Relaxed structures: Al3As2Sb

In Al3As2Sb, one Al atom in 12 (site 4 of 6) was replaced by Zn, Ge or Sn. All runs used one cell of 24 atoms, in which the atoms and the lattice relaxed.

Al3As2Sb (P1), relaxed in r2SCAN (VASP):
24
Lattice="2.3922 -4.1328 -6.7549 -2.3918 -4.1334 6.7554 -8.3422 2.0673 -6.7447" pbc="T T T"
Sb -4.75 -4.132 -9.255
Al -8.221 -2.066 -6.804
Al -1.33 -2.067 -6.819
Al -4.721 -4.132 -6.621
Al -4.721 0.001 -6.621
As -2.385 -4.133 -5.86
As -5.901 -2.065 -5.922
Al -5.859 -6.199 -3.468
Al -5.86 -2.066 -3.468
Al 1.074 -6.199 -3.311
Al -2.38 -4.134 -3.345
Al 1.073 -2.066 -3.311
Al -2.38 -0.001 -3.345
As -3.562 -6.2 -2.563
As -3.562 -2.067 -2.563
Sb -7.142 -4.132 -2.5
As -0.043 -4.133 -2.519
Al -3.722 -2.067 -0.064
Al -10.613 -2.066 -0.049
Sb -1.225 -6.2 0.817
As -8.293 -2.066 0.834
Sb -1.225 -2.066 0.816
As -4.777 -4.134 0.895
As -2.435 -4.133 4.236

Zn substituting for Al (site 4 of 6) in Al3As2Sb (P1), 1 in 12, relaxed in r2SCAN (VASP):
24
Lattice="2.4531 -4.051 -6.7906 -2.4528 -4.0522 6.7914 -8.3972 2.027 -6.7244" pbc="T T T"
Sb -4.82 -4.046 -9.265
Al -8.255 -1.994 -6.829
Al -1.306 -2.028 -6.839
Al -4.7 -4.051 -6.64
Al -4.711 -0.001 -6.624
As -5.941 -2.027 -5.922
As -2.377 -4.053 -5.85
Al -5.86 -6.1 -3.467
Al -5.877 -2.001 -3.471
Zn 1.092 -6.071 -3.308
Al -2.365 -4.04 -3.329
Al 1.067 -2.024 -3.308
Al -2.368 -0.011 -3.331
As -3.609 -2.028 -2.55
As -3.582 -6.075 -2.546
Sb -7.237 -4.053 -2.473
As -0.046 -4.054 -2.527
Al -3.745 -2.025 -0.05
Al -10.706 -2.061 -0.04
Sb -1.252 -6.08 0.842
As -4.832 -4.051 0.934
As -8.39 -2.025 0.872
Sb -1.275 -2.027 0.894
As -2.497 -4.041 4.261

Zn substituting for Al (site 4 of 6) in Al3As2Sb (P1), 1 in 12, relaxed in PBEsol (VASP):
24
Lattice="2.4556 -4.0407 -6.7903 -2.455 -4.0428 6.7917 -8.394 2.0229 -6.7205" pbc="T T T"
Sb -4.829 -4.034 -9.263
Al -8.253 -1.98 -6.827
Al -1.301 -2.022 -6.839
Al -4.69 -4.039 -6.638
Al -4.703 0.002 -6.621
As -5.94 -2.021 -5.924
As -2.368 -4.042 -5.841
Al -5.861 -6.087 -3.467
Al -5.882 -1.993 -3.472
Zn 1.094 -6.062 -3.304
Al -2.363 -4.028 -3.324
Al 1.07 -2.022 -3.311
Al -2.366 -0.012 -3.327
As -3.583 -6.059 -2.544
As -0.04 -4.057 -2.531
Sb -7.237 -4.044 -2.469
As -3.612 -2.022 -2.548
Al -3.741 -2.019 -0.051
Al -10.707 -2.061 -0.034
Sb -1.251 -6.063 0.84
As -4.825 -4.04 0.943
As -8.392 -2.017 0.871
Sb -1.279 -2.022 0.91
As -2.494 -4.028 4.26

Ge substituting for Al (site 4 of 6) in Al3As2Sb (P1), 1 in 12, relaxed in r2SCAN (VASP):
24
Lattice="2.3963 -4.1731 -6.7345 -2.394 -4.1662 6.731 -8.345 2.0843 -6.7182" pbc="T T T"
Al -8.219 -2.069 -6.757
Al -1.322 -2.087 -6.806
Al -4.723 -4.168 -6.613
Al -4.714 -0.008 -6.606
As -5.892 -2.086 -5.913
As -2.383 -4.161 -5.847
Al -5.841 -6.247 -3.476
Al -5.875 -2.099 -3.462
Al -2.392 -4.144 -3.331
Al 1.088 -2.088 -3.331
Al -2.389 -0.024 -3.328
Ge 1.032 -6.241 -3.226
As -3.539 -6.256 -2.57
Sb -7.139 -4.183 -2.509
As -0.077 -4.057 -2.489
As -3.588 -2.086 -2.537
Sb -7.111 0.005 -2.516
Al -10.607 -2.1 -0.035
Al -3.735 -2.083 -0.038
Sb -1.205 -6.259 0.776
As -8.278 -2.086 0.809
Sb -1.223 -2.084 0.842
As -4.772 -4.179 0.891
As -2.453 -4.266 4.231

Ge substituting for Al (site 4 of 6) in Al3As2Sb (P1), 1 in 12, relaxed in PBEsol (VASP):
24
Lattice="2.3813 -4.1805 -6.7281 -2.3737 -4.1619 6.7193 -8.3284 2.086 -6.7234" pbc="T T T"
Al -8.198 -2.077 -6.76
Al -1.336 -2.089 -6.809
Al -4.719 -4.174 -6.607
Al -4.708 -0.011 -6.599
As -5.879 -2.09 -5.916
As -2.376 -4.163 -5.847
Al -5.83 -6.252 -3.485
Al -5.863 -2.1 -3.466
Al -2.391 -4.143 -3.334
Al 1.089 -2.088 -3.335
Al -2.381 -0.016 -3.329
Ge 1.03 -6.234 -3.232
As -3.53 -6.257 -2.58
Sb -7.113 -4.187 -2.51
As -0.069 -4.071 -2.491
As -3.572 -2.077 -2.54
Sb -7.103 0.002 -2.516
Al -10.57 -2.095 -0.054
Al -3.734 -2.078 -0.048
Sb -1.204 -6.267 0.764
As -8.249 -2.086 0.795
Sb -1.225 -2.092 0.835
As -4.744 -4.176 0.882
As -2.416 -4.241 4.208

Sn substituting for Al (site 4 of 6) in Al3As2Sb (P1), 1 in 12, relaxed in r2SCAN (VASP):
24
Lattice="2.399 -4.1973 -6.7546 -2.4028 -4.198 6.7539 -8.3656 2.0945 -6.7412" pbc="T T T"
Sb -4.622 -4.182 -9.246
Al -8.235 -2.081 -6.772
Al -1.34 -2.101 -6.828
Al -4.725 -4.195 -6.609
Al -4.728 -0.007 -6.629
As -2.379 -4.188 -5.855
As -5.904 -2.099 -5.944
Al -5.829 -6.269 -3.5
Al -5.888 -2.127 -3.49
Al 1.125 -2.102 -3.377
Al -2.434 -0.042 -3.35
Al -2.419 -4.162 -3.342
Sn 1.002 -6.294 -3.165
As -3.536 -6.293 -2.574
As -3.618 -2.107 -2.553
Sb -7.148 -4.214 -2.518
As -0.114 -3.979 -2.47
Al -3.776 -2.102 -0.053
Al -10.634 -2.129 -0.021
Sb -1.213 -6.299 0.75
As -8.294 -2.104 0.801
Sb -1.246 -2.099 0.792
As -4.789 -4.212 0.889
As -2.523 -4.418 4.279

Sn substituting for Al (site 4 of 6) in Al3As2Sb (P1), 1 in 12, relaxed in PBEsol (VASP):
24
Lattice="2.417 -4.1868 -6.792 -2.4074 -4.159 6.7783 -8.3691 2.085 -6.7549" pbc="T T T"
Al -1.345 -2.091 -6.854
Al -8.222 -2.127 -6.781
Al -4.711 -4.186 -6.611
Al -4.719 -0.01 -6.633
As -5.897 -2.097 -5.955
As -2.361 -4.171 -5.872
Al -5.836 -6.228 -3.493
Al -5.877 -2.132 -3.501
Sn 1.101 -6.229 -3.361
Al -2.416 -4.149 -3.359
Al -2.432 -0.011 -3.357
Al 1.098 -2.082 -3.332
As -3.543 -6.249 -2.574
As -3.599 -2.089 -2.572
Sb -7.165 -4.187 -2.498
As -0.113 -4.042 -2.466
Sb -7.008 -0.009 -2.463
Al -3.81 -2.079 -0.078
Al -10.63 -2.051 -0.014
Sb -1.24 -2.096 0.64
Sb -1.243 -6.272 0.812
As -8.307 -2.086 0.839
As -4.784 -4.173 0.907
As -2.507 -4.26 4.29
